Relaxed structures: WGe2

Biaxial strain was applied to WGe2 in the (100) plane. Positive strain is tensile. The atoms and the rest of the lattice relaxed, so that the only stress is the imposed one.

WGe2 (I4/mmm), -0.5% biaxial strain in the (100) plane, relaxed in PBEsol (VASP):
{"group": "Immm", "cell": {"a": 3.29, "b": 3.317, "c": 8.155}, "sites": [["Ge", "4i", 0, 0, 0.337], ["W", "2a", 0, 0, 0]]}

WGe2 (I4/mmm), -0.5% biaxial strain in the (100) plane, relaxed in PBE (GPAW):
{"group": "Immm", "cell": {"a": 3.325, "b": 3.353, "c": 8.246}, "sites": [["Ge", "4i", 0, 0, 0.3372], ["W", "2a", 0, 0, 0]]}

WGe2 (I4/mmm), +0.5% biaxial strain in the (100) plane, relaxed in PBEsol (VASP):
{"group": "Immm", "cell": {"a": 3.295, "b": 3.323, "c": 8.237}, "sites": [["Ge", "4i", 0, 0, 0.3374], ["W", "2a", 0, 0, 0]]}

WGe2 (I4/mmm), +0.5% biaxial strain in the (100) plane, relaxed in PBE (GPAW):
{"group": "Immm", "cell": {"a": 3.331, "b": 3.359, "c": 8.329}, "sites": [["Ge", "4i", 0, 0, 0.3377], ["W", "2a", 0, 0, 0]]}

WGe2 (I4/mmm), +1% biaxial strain in the (100) plane, relaxed in PBEsol (VASP):
{"group": "Immm", "cell": {"a": 3.284, "b": 3.339, "c": 8.278}, "sites": [["Ge", "4i", 0, 0, 0.3377], ["W", "2a", 0, 0, 0]]}

WGe2 (I4/mmm), +1% biaxial strain in the (100) plane, relaxed in PBE (GPAW):
{"group": "Immm", "cell": {"a": 3.32, "b": 3.375, "c": 8.371}, "sites": [["Ge", "4i", 0, 0, 0.338], ["W", "2a", 0, 0, 0]]}

WGe2 (I4/mmm), +1% biaxial strain in the (100) plane, relaxed in r2SCAN (GPAW):
{"group": "Immm", "cell": {"a": 3.303, "b": 3.356, "c": 8.265}, "sites": [["Ge", "4i", 0, 0, 0.338], ["W", "2a", 0, 0, 0]]}

WGe2 (I4/mmm), +1% biaxial strain in the (100) plane, other dimensions held, relaxed in PBEsol (VASP):
{"group": "Immm", "cell": {"a": 3.306, "b": 3.339, "c": 8.278}, "sites": [["Ge", "4i", 0, 0, 0.3377], ["W", "2a", 0, 0, 0]]}

WGe2 (I4/mmm), +1% biaxial strain in the (100) plane, other dimensions held, relaxed in PBE (GPAW):
{"group": "Immm", "cell": {"a": 3.342, "b": 3.375, "c": 8.371}, "sites": [["Ge", "4i", 0, 0, 0.3381], ["W", "2a", 0, 0, 0]]}
